Relaxed structures: WCrO4

A uniaxial stress strained WCrO4 along [001]. Positive strain is tensile. Indices refer to the conventional cell of the ordered crystal (Cmmm). On the tetragonal axes of the simpler crystal in which Cr and W aren't told apart, [001] is of the type <001>. The atoms and the rest of the lattice relaxed, so that the only stress is the imposed one.

WCrO4 (Cmmm), spin-polarized, relaxed in PBE (VASP):
{"group": "Cmmm", "cell": {"a": 6.568, "b": 6.801, "c": 2.88}, "sites": [["Cr", "2d", 0, 0, 0.5], ["O", "4g", 0.2062, 0, 0], ["O", "4j", 0, 0.2923, 0.5], ["W", "2b", 0, 0.5, 0]]}

WCrO4 (Cmmm), +0.5% uniaxial strain along [001], spin-polarized, relaxed in PBE (VASP):
{"group": "Cmmm", "cell": {"a": 6.559, "b": 6.79, "c": 2.894}, "sites": [["Cr", "2d", 0, 0, 0.5], ["O", "4g", 0.2059, 0, 0], ["O", "4j", 0, 0.2929, 0.5], ["W", "2b", 0, 0.5, 0]]}

WCrO4 (Cmmm), +1% uniaxial strain along [001], spin-polarized, relaxed in PBE (VASP):
{"group": "Cmmm", "cell": {"a": 6.551, "b": 6.78, "c": 2.909}, "sites": [["Cr", "2d", 0, 0, 0.5], ["O", "4g", 0.2056, 0, 0], ["O", "4j", 0, 0.2936, 0.5], ["W", "2b", 0, 0.5, 0]]}

WCrO4 (Cmmm), +1.5% uniaxial strain along [001], spin-polarized, relaxed in PBE (VASP):
{"group": "Cmmm", "cell": {"a": 6.542, "b": 6.769, "c": 2.923}, "sites": [["Cr", "2d", 0, 0, 0.5], ["O", "4g", 0.2053, 0, 0], ["O", "4j", 0, 0.2942, 0.5], ["W", "2b", 0, 0.5, 0]]}

WCrO4 (Cmmm), +1.5% uniaxial strain along [001], other dimensions held, spin-polarized, relaxed in PBE (VASP):
{"group": "Cmmm", "cell": {"a": 6.568, "b": 6.801, "c": 2.923}, "sites": [["Cr", "2d", 0, 0, 0.5], ["O", "4g", 0.2057, 0, 0], ["O", "4j", 0, 0.2946, 0.5], ["W", "2b", 0, 0.5, 0]]}
